Tetragonal Ta2Zr2Ru from first principles

This crystal was derived from Ta2Nb2Ru (I4/mmm) by replacing Nb by Zr.

Method
Our DFT code relaxed the cell in PBEsol, with our DFT code's soft PAW datasets, plane waves to 420 eV, Gaussian smearing of 0.1 eV. A copy was also relaxed with the machine-learned potential MACE-MPA-0.

Computing times, on virtual CPUs of a shared AMD EPYC server
Method | k-points | One run
PBEsol (our DFT code) | 11×11×11 | 40 s on 1 CPU
r2SCAN-L (VASP) | 11×11×11 | not given
r2SCAN (our DFT code) | 11×11×11 | 34 s on 1 CPU
HSE06 (our DFT code) | 9×9×9 | 34 s on 8 CPUs
MACE-MPA-0 | n/a | under 1 s on 1 CPU
PBEsol+DMFT (w2dynamics) | 12×12×12 | not given
One run is the wall time to compute the 5-atom cell from scratch, at fixed geometry with those k-points, plus any analysis of its bands, orbitals and charges, which differs between methods. DMFT's k-points and times are for primitive cells, which can have fewer atoms, and one run covers its bands and all the iterations of its loop.

The plasma energy is the unscreened one, from the bands' slopes on the Fermi surface, which was sampled on a fine grid of its own, and not on the k-mesh. It is not the plasmon's energy, which is shifted by transitions between bands. Among metals that have been measured, Drude fits to optical data mostly come within 10% of such values for simple and noble metals. They are up to about 40% lower for transition metals and their compounds, and lower still for strongly correlated ones. The mean over directions is a root mean square, and can be far from the value in any one direction: here the values in the basal plane and along c differ by a factor of up to 1.8. Spin-orbit coupling can matter with Ta: in tests on metals with 5d elements, it lowered the plasma energy by 5% typically and 17% at most. The product ρλ of resistivity and mean free path follows from the Fermi surface alone, which was sampled on a fine grid of its own, and not on the k-mesh. It assumes one mean free path λ for all electrons, and gives neither ρ nor λ by itself. The smaller it is, the less resistivity a thin film's or wire's surfaces add. As a guide to real films it is rough: among metals that have been measured, fits to resistivity against thickness match it for some, and are larger for most, at times tenfold. The mean over directions is a harmonic one, and can be far from the value in any one direction: here the values in the basal plane and along c differ by a factor of up to 2.8. Spin-orbit coupling can matter with Ta: in tests on W and Pt, it raised ρλ by 10 to 25%.

Structure
data_Ta2Zr2Ru
_symmetry_space_group_name_H-M 'I4/mmm'
_symmetry_Int_Tables_number 139
_cell_length_a 3.141
_cell_length_b 3.141
_cell_length_c 18.714
_cell_angle_alpha 90
_cell_angle_beta 90
_cell_angle_gamma 90
loop_
_atom_site_label
_atom_site_fract_x
_atom_site_fract_y
_atom_site_fract_z
Zr1 0 0 0.1898
Ru1 0 0 0
Ta1 0 0 0.4162

Properties
Method | Formation energy (eV/atom) | Volume per atom (Å³) | Drude plasma energy (mean over directions), in eV | Resistivity times mean free path, ρλ (mean over directions), in 10⁻¹⁶ Ω m²
PBEsol | −0.109 | 18.46 | 4.64 | 9.51
MACE-MPA-0 | −0.132 | 19.16 | n/a | n/a

It has no band gap in PBEsol, and the states at the Fermi level are mainly Zr d and Ta d. It has none in HSE06 either. Dynamical mean-field theory (PBEsol+DMFT in w2dynamics; U = 4.7 eV and J = 0.62 eV on Ru d) describes the paramagnet at 600 K. Such results depend on U and J. The paramagnet is a Fermi liquid. It has a mass enhancement of 1.0 and no large unscreened d moment.

Stability
At 0 K, PBEsol in the program VASP finds no imaginary vibration at the zone centre.